Relaxed structures: Mn2AuGa

In Mn2AuGa, every Ga atom was replaced by Zn or In. Each began in the structure of Mn2AuGa, and the atoms and the lattice relaxed within its symmetry.

Mn2AuZn (P4/mmm), spin-polarized, relaxed in PBEsol (VASP):
{"group": "P4/mmm", "cell": {"a": 3.188, "c": 5.675}, "sites": [["Au", "1d", 0.5, 0.5, 0.5], ["Mn", "2g", 0, 0, 0.2428], ["Zn", "1c", 0.5, 0.5, 0]]}
